Relaxed structures: B3N2P

In B3N2P, every B atom was replaced by Al or Ga. Each began in the structure of B3N2P, and the atoms and the lattice relaxed within its symmetry.

Al3N2P (Imm2), relaxed in LDA (VASP):
{"group": "Imm2", "cell": {"a": 3.294, "b": 10.041, "c": 4.66}, "sites": [["Al", "2b", 0, 0.5, 0.9202], ["Al", "4d", 0, 0.1915, 0.0357], ["N", "4d", 0, 0.326, 0.7504], ["P", "2a", 0, 0, 0.7576]]}

Ga3N2P (Imm2), relaxed in LDA (VASP):
{"group": "Imm2", "cell": {"a": 3.364, "b": 10.156, "c": 4.749}, "sites": [["Ga", "2b", 0, 0.5, 0.9383], ["Ga", "4d", 0, 0.1865, 0.0282], ["N", "4d", 0, 0.3277, 0.7507], ["P", "2a", 0, 0, 0.7538]]}
